Relaxed structures: PdNiSi2

Films of PdNiSi2 with (010) faces were cut to different thicknesses. Each has the bulk's composition, and bare surfaces. Indices refer to the conventional cell of the ordered crystal (Pmc21). The in-plane lattice was held at the bulk's, and all atoms relaxed.

The (010) surface of PdNiSi2 (Pmc21), 5.8 Å film, relaxed in PBEsol (VASP):
8
Lattice="5.383 0 0 0 3.3483 0 0 0 18.06" pbc="T T F"
Pd 2.84 0 6.675
Si 4.427 1.674 7.234
Si 0.909 0 8.069
Ni 2.589 1.674 8.699
Ni 5.281 1.674 9.361
Si 3.601 0 9.991
Si 1.736 1.674 10.826
Pd 0.149 0 11.386
